Computed properties of VPdGa2 (P4/mmm)

VPdGa2 was derived from VNiGa2 (P4/mmm) by replacing Ni by Pd.

Our DFT code relaxed the cell in r2SCAN, with our DFT code's soft PAW datasets, plane waves to 500 eV, Gaussian smearing of 0.1 eV. A copy was also relaxed with the hybrid HSE06 (our DFT code).

Computing times, on virtual CPUs of a shared Intel Xeon server
Method | k-points | One run
r2SCAN (our DFT code) | 13×13×5 | 50 s on 1 CPU
r2SCAN (our DFT code, second run) | 13×13×5 | 23 s on 1 CPU
r2SCAN-L (VASP) | 13×13×5 | not given
HSE06 (our DFT code) | 11×11×4 | 75 s on 2 CPUs
One run is the wall time to compute the 4-atom cell from scratch, at fixed geometry with those k-points, plus any analysis of its bands, orbitals and charges, which differs between methods.

The plasma energy is the unscreened one, from the bands' slopes on the Fermi surface, which was sampled on a fine grid of its own, and not on the k-mesh. It is not the plasmon's energy, which is shifted by transitions between bands. Among metals that have been measured, Drude fits to optical data mostly come within 10% of such values for simple and noble metals. They are up to about 40% lower for transition metals and their compounds, and lower still for strongly correlated ones. The mean over directions is a root mean square. The product ρλ of resistivity and mean free path follows from the Fermi surface alone, which was sampled on a fine grid of its own, and not on the k-mesh. It assumes one mean free path λ for all electrons, and gives neither ρ nor λ by itself. The smaller it is, the less resistivity a thin film's or wire's surfaces add. As a guide to real films it is rough: among metals that have been measured, fits to resistivity against thickness match it for some, and are larger for most, at times tenfold. The mean over directions is a harmonic one, and can be far from the value in any one direction: here the values in the basal plane and along c differ by a factor of up to 1.6. HSE06 tends to make a metal's bands too wide and its moments too large, so a GGA is often nearer to measurement.

{"space_group": "P4/mmm (No. 123)", "abc_angstrom": [2.771, 2.771, 7.364], "angles": [90, 90, 90], "sites": [["V", "1a", 0, 0, 0], ["Pd", "1b", 0, 0, 0.5], ["Ga", "2h", 0.5, 0.5, 0.2525]]}

At 0 K, PBEsol in our DFT code finds an imaginary vibration in a supercell of 200 atoms, which may only come from too few k-points, though HSE06 finds no imaginary vibration at the zone centre.

Property | r2SCAN | HSE06
Formation energy (eV/atom) | −0.388 | −0.496
Volume per atom (Å³) | 14.14 | 14.14
Drude plasma energy (mean over directions), in eV | 4.36 | n/a
Resistivity times mean free path, ρλ (mean over directions), in 10⁻¹⁶ Ω m² | 12.0 | n/a

It has no band gap in r2SCAN, and the states at the Fermi level are mainly V d and Ga p. It has none in HSE06 either.